Relaxed structures: Zr2TiPd2Ni2As4

Biaxial strain was applied to Zr2TiPd2Ni2As4 in the (001) plane. Positive strain is tensile. Indices refer to the conventional cell of the ordered crystal (Pm). The atoms and the rest of the lattice relaxed, so that the only stress is the imposed one.

Zr2TiPd2Ni2As4 (Pm), relaxed in PBEsol (VASP):
{"group": "Pm", "cell": {"a": 6.385, "b": 3.811, "c": 7.336, "beta": 90.8}, "sites": [["As", "1a", 0.2213, 0, 0.3382], ["As", "1a", 0.7008, 0, 0.5913], ["As", "1b", 0.2244, 0.5, 0.7847], ["As", "1b", 0.7049, 0.5, 0.0483], ["Ni", "1a", 0.0881, 0, 0.6381], ["Ni", "1b", 0.8413, 0.5, 0.7482], ["Pd", "1a", 0.6073, 0, 0.2621], ["Pd", "1b", 0.3118, 0.5, 0.13], ["Ti", "1a", 0.4894, 0, 0.8734], ["Zr", "1a", 0, 0, 0.0001], ["Zr", "1b", 0.9277, 0.5, 0.3857]]}

Zr2TiPd2Ni2As4 (Pm), -3% biaxial strain in the (001) plane, relaxed in r2SCAN (VASP):
{"group": "Pm", "cell": {"a": 6.266, "b": 3.722, "c": 7.566, "beta": 90.5}, "sites": [["As", "1a", 0.2201, 0, 0.3404], ["As", "1a", 0.6964, 0, 0.5923], ["As", "1b", 0.2264, 0.5, 0.7836], ["As", "1b", 0.7052, 0.5, 0.0452], ["Ni", "1a", 0.0892, 0, 0.6352], ["Ni", "1b", 0.8411, 0.5, 0.7478], ["Pd", "1a", 0.6075, 0, 0.2704], ["Pd", "1b", 0.3104, 0.5, 0.1276], ["Ti", "1a", 0.4944, 0, 0.8715], ["Zr", "1a", 0.0047, 0, 0.9993], ["Zr", "1b", 0.9216, 0.5, 0.3868]]}

Zr2TiPd2Ni2As4 (Pm), -3% biaxial strain in the (001) plane, relaxed in PBEsol (VASP):
{"group": "Pm", "cell": {"a": 6.194, "b": 3.697, "c": 7.524, "beta": 90.53}, "sites": [["As", "1a", 0.223, 0, 0.3414], ["As", "1a", 0.6913, 0, 0.59], ["As", "1b", 0.2271, 0.5, 0.7841], ["As", "1b", 0.7058, 0.5, 0.0462], ["Ni", "1a", 0.0884, 0, 0.6354], ["Ni", "1b", 0.8378, 0.5, 0.7479], ["Pd", "1a", 0.6085, 0, 0.267], ["Pd", "1b", 0.312, 0.5, 0.1289], ["Ti", "1a", 0.4949, 0, 0.8728], ["Zr", "1a", 0.0056, 0, 0.0005], ["Zr", "1b", 0.9226, 0.5, 0.3859]]}

Zr2TiPd2Ni2As4 (Pm), -1.5% biaxial strain in the (001) plane, relaxed in r2SCAN (VASP):
{"group": "Pm", "cell": {"a": 6.363, "b": 3.779, "c": 7.467, "beta": 90.64}, "sites": [["As", "1a", 0.219, 0, 0.3389], ["As", "1a", 0.7007, 0, 0.5929], ["As", "1b", 0.2255, 0.5, 0.784], ["As", "1b", 0.705, 0.5, 0.0462], ["Ni", "1a", 0.0889, 0, 0.6368], ["Ni", "1b", 0.843, 0.5, 0.7479], ["Pd", "1a", 0.6069, 0, 0.2675], ["Pd", "1b", 0.31, 0.5, 0.128], ["Ti", "1a", 0.4919, 0, 0.872], ["Zr", "1a", 0.0021, 0, 0.9991], ["Zr", "1b", 0.924, 0.5, 0.3866]]}

Zr2TiPd2Ni2As4 (Pm), -1.5% biaxial strain in the (001) plane, relaxed in PBEsol (VASP):
{"group": "Pm", "cell": {"a": 6.289, "b": 3.754, "c": 7.425, "beta": 90.68}, "sites": [["As", "1a", 0.2223, 0, 0.3399], ["As", "1a", 0.696, 0, 0.5905], ["As", "1b", 0.2259, 0.5, 0.7844], ["As", "1b", 0.7054, 0.5, 0.0472], ["Ni", "1a", 0.0881, 0, 0.6369], ["Ni", "1b", 0.8394, 0.5, 0.748], ["Pd", "1a", 0.6078, 0, 0.2645], ["Pd", "1b", 0.3119, 0.5, 0.1293], ["Ti", "1a", 0.4922, 0, 0.8732], ["Zr", "1a", 0.0028, 0, 0.0004], ["Zr", "1b", 0.9252, 0.5, 0.3857]]}

Zr2TiPd2Ni2As4 (Pm), +1.5% biaxial strain in the (001) plane, relaxed in r2SCAN (VASP):
{"group": "Pm", "cell": {"a": 6.557, "b": 3.894, "c": 7.29, "beta": 90.89}, "sites": [["As", "1a", 0.2157, 0, 0.3349], ["As", "1a", 0.7093, 0, 0.5949], ["As", "1b", 0.2228, 0.5, 0.7844], ["As", "1b", 0.7048, 0.5, 0.0492], ["Ni", "1a", 0.0888, 0, 0.639], ["Ni", "1b", 0.8468, 0.5, 0.7487], ["Pd", "1a", 0.6071, 0, 0.2618], ["Pd", "1b", 0.3097, 0.5, 0.1294], ["Ti", "1a", 0.4859, 0, 0.8725], ["Zr", "1a", 0.9969, 0, 0.9979], ["Zr", "1b", 0.9292, 0.5, 0.3875]]}

Zr2TiPd2Ni2As4 (Pm), +1.5% biaxial strain in the (001) plane, relaxed in PBEsol (VASP):
{"group": "Pm", "cell": {"a": 6.481, "b": 3.869, "c": 7.252, "beta": 90.91}, "sites": [["As", "1a", 0.2201, 0, 0.3363], ["As", "1a", 0.7057, 0, 0.5924], ["As", "1b", 0.2227, 0.5, 0.7848], ["As", "1b", 0.7042, 0.5, 0.0496], ["Ni", "1a", 0.0883, 0, 0.639], ["Ni", "1b", 0.8432, 0.5, 0.7485], ["Pd", "1a", 0.6073, 0, 0.2597], ["Pd", "1b", 0.3117, 0.5, 0.1308], ["Ti", "1a", 0.4863, 0, 0.8734], ["Zr", "1a", 0.9972, 0, 0.9994], ["Zr", "1b", 0.9302, 0.5, 0.3861]]}

Zr2TiPd2Ni2As4 (Pm), +3% biaxial strain in the (001) plane, relaxed in r2SCAN (VASP):
{"group": "Pm", "cell": {"a": 6.654, "b": 3.952, "c": 7.207, "beta": 90.97}, "sites": [["As", "1a", 0.2136, 0, 0.3323], ["As", "1a", 0.7137, 0, 0.5964], ["As", "1b", 0.2214, 0.5, 0.7843], ["As", "1b", 0.7044, 0.5, 0.0512], ["Ni", "1a", 0.089, 0, 0.6393], ["Ni", "1b", 0.8489, 0.5, 0.7497], ["Pd", "1a", 0.6079, 0, 0.2588], ["Pd", "1b", 0.3094, 0.5, 0.1302], ["Ti", "1a", 0.4827, 0, 0.8727], ["Zr", "1a", 0.994, 0, 0.9967], ["Zr", "1b", 0.9318, 0.5, 0.3885]]}

Zr2TiPd2Ni2As4 (Pm), +3% biaxial strain in the (001) plane, relaxed in PBEsol (VASP):
{"group": "Pm", "cell": {"a": 6.577, "b": 3.926, "c": 7.17, "beta": 91.01}, "sites": [["As", "1a", 0.2187, 0, 0.334], ["As", "1a", 0.7106, 0, 0.594], ["As", "1b", 0.2209, 0.5, 0.7847], ["As", "1b", 0.7034, 0.5, 0.0512], ["Ni", "1a", 0.0887, 0, 0.6395], ["Ni", "1b", 0.8454, 0.5, 0.7491], ["Pd", "1a", 0.6076, 0, 0.2574], ["Pd", "1b", 0.3115, 0.5, 0.1317], ["Ti", "1a", 0.4829, 0, 0.8734], ["Zr", "1a", 0.9941, 0, 0.9985], ["Zr", "1b", 0.9329, 0.5, 0.3868]]}

Zr2TiPd2Ni2As4 (Pm), +3% biaxial strain in the (001) plane, other dimensions held, relaxed in r2SCAN (VASP):
{"group": "Pm", "cell": {"a": 6.654, "b": 3.952, "c": 7.375, "beta": 90.8}, "sites": [["As", "1a", 0.2114, 0, 0.3315], ["As", "1a", 0.7131, 0, 0.5963], ["As", "1b", 0.2209, 0.5, 0.7868], ["As", "1b", 0.7054, 0.5, 0.05], ["Ni", "1a", 0.0878, 0, 0.6388], ["Ni", "1b", 0.8496, 0.5, 0.7491], ["Pd", "1a", 0.6087, 0, 0.2609], ["Pd", "1b", 0.3084, 0.5, 0.1285], ["Ti", "1a", 0.4863, 0, 0.8735], ["Zr", "1a", 0.9962, 0, 0.9964], ["Zr", "1b", 0.9292, 0.5, 0.3884]]}

Zr2TiPd2Ni2As4 (Pm), +3% biaxial strain in the (001) plane, other dimensions held, relaxed in PBEsol (VASP):
{"group": "Pm", "cell": {"a": 6.577, "b": 3.926, "c": 7.336, "beta": 90.82}, "sites": [["As", "1a", 0.2168, 0, 0.3328], ["As", "1a", 0.71, 0, 0.5936], ["As", "1b", 0.2203, 0.5, 0.7872], ["As", "1b", 0.7042, 0.5, 0.0506], ["Ni", "1a", 0.0878, 0, 0.6386], ["Ni", "1b", 0.8459, 0.5, 0.7491], ["Pd", "1a", 0.6081, 0, 0.2591], ["Pd", "1b", 0.3108, 0.5, 0.1301], ["Ti", "1a", 0.4865, 0, 0.8741], ["Zr", "1a", 0.9961, 0, 0.9983], ["Zr", "1b", 0.9305, 0.5, 0.3866]]}
